CaMnB4C4 (P4/m)

CaMnB4C4 was modelled from CaTiB4C4 (P4/m; itself made from YB2C2 by substitution) by replacing Ti by Mn.

The geometry is from PBEsol (VASP, 520 eV cutoff) under symmetry constraints. Values from the machine-learned potential MACE-MPA-0 follow a separate relaxation.

Computing times, on virtual CPUs of a shared server
Method | k-points | One run
PBEsol (VASP) | 7×7×11 | 5.5 min on 2 CPUs
MACE-MPA-0 | n/a | under 1 s on 1 CPU
One run is the wall time to compute the 10-atom cell from scratch, at fixed geometry with those k-points, plus any analysis of its bands, orbitals and charges, which differs between methods.

A machine-learned potential finds that this structure, once disturbed, distorts and gains at least 40 meV per atom. The density of states is a broadened average over interpolated bands, and can be 20% or more from the value at the Fermi level itself. The formation energy's elemental references include diamond-cubic C and antiferromagnetic fcc Mn. Bulk CaMnB4C4 was computed with parallel spins. At its relaxed geometry under PBEsol, the lower of two antiparallel starts ends about 35 meV per magnetic atom higher, and no other order was tried.

The crystal is tetragonal (P4/m). Its primitive cell in fractional coordinates:
a, b, c = 5.304, 5.304, 3.445 Å; α, β, γ = 90°, 90°, 90°
B 0.1354 0.3592 0.5
B 0.8646 0.6408 0.5
B 0.6408 0.1354 0.5
B 0.3592 0.8646 0.5
C 0.3387 0.1593 0.5
C 0.6613 0.8407 0.5
C 0.8407 0.3387 0.5
C 0.1593 0.6613 0.5
Ca 0.5 0.5 0
Mn 0 0 0

Formation energy (eV/atom): PBEsol gives 0.052, MACE-MPA-0 gives 0.041
Spin moment per atom (μB): PBEsol gives 0.44
Volume per atom (Å³): PBEsol gives 9.69, MACE-MPA-0 gives 10.30
Density of states at E_F (states/eV per atom): PBEsol gives 0.12

It has no band gap in PBEsol, and the states at the Fermi level are mainly C p and Mn d.

At 0 K, MACE-MPA-0 finds it unstable, with imaginary vibration at the zone centre (down to 77i cm⁻¹). In PBEsol it is unstable against its elements.